HfMn2Al5 (I4/mmm)

This crystal was derived from ScMn2Al5 (I4/mmm) by replacing Sc by Hf.

Structure relaxed by PBEsol in the program VASP. Relaxed separately: the machine-learned potential SevenNet-0.

Computing times, on virtual CPUs of a shared Intel Xeon server
Method | k-points | One run
PBEsol (VASP) | 8×8×2 | not given
r2SCAN (GPAW) | 8×8×2 | 6.6 min on 8 CPUs
SevenNet-0 | n/a | 1.1 s on 1 CPU
PBEsol+DMFT (w2dynamics) | 10×10×10 | not given
One run is the wall time to compute the 16-atom cell from scratch, at fixed geometry with those k-points, plus any analysis of its bands, orbitals and charges, which differs between methods. DMFT's k-points and times are for primitive cells, which can have fewer atoms, and one run covers its bands and all the iterations of its loop.

The formation energy's elemental references include antiferromagnetic fcc Mn. The anisotropy is the energy with the spins across an axis, as a mean over such directions, less that with them along it. Here that axis is the magnetic structure's main axis of symmetry. It is the spin-orbit part alone, with no dipolar or shape energy, for a perfectly ordered crystal at 0 K, from the magnetic force theorem on a finer k-mesh than the one listed (in the first method, 17×17×4). In tests on 17 metals, PBEsol gave the measured sign for 16, but came within a factor of two for only 10. Bulk HfMn2Al5 was computed with one antiparallel order, which can lower its symmetry. At its relaxed geometry under PBEsol, the parallel order ends within 15 meV per magnetic atom, so the true order is left open.

The crystal is tetragonal (I4/mmm). Its 16-atom cell in POSCAR format:
HfMn2Al5
1.0
0 -3.9213 0
-3.9213 0 0
0 0 -15.2896
Al Hf Mn
10 2 4
Direct
0.5 0.5 0
0 0.5 0.3587
0.5 0 0.1413
0.5 0 0.3587
0 0.5 0.1413
0 0 0.5
0.5 0 0.8587
0 0.5 0.6413
0 0.5 0.8587
0.5 0 0.6413
0 0 0
0.5 0.5 0.5
0.5 0.5 0.2558
0 0 0.2442
0 0 0.7558
0.5 0.5 0.7442

Property | PBEsol | SevenNet-0
Formation energy (eV/atom) | −0.346 | −0.333
Volume per atom (Å³) | 14.69 | 15.16
Magnetocrystalline anisotropy (positive for an easy axis), in meV/atom | 0.054 | n/a
Magnetocrystalline anisotropy per volume (positive for an easy axis), in MJ/m³ | 0.59 | n/a

It has no band gap in PBEsol, and the states at the Fermi level are mainly Mn d. r2SCAN-L in the program VASP has no result, as it failed a test of convergence. Dynamical mean-field theory (PBEsol+DMFT in w2dynamics; U = 6 eV and J = 0.76 eV on Mn d) describes the paramagnet at 600 K. Such results depend on U and J. The paramagnet is a bad metal, in which d electrons of Mn scatter too strongly to form quasiparticles, so it has no mass enhancement. It has unscreened d moments of up to 2.2 μB.

At 0 K, SevenNet-0 finds no imaginary vibration in a supercell of 64 atoms.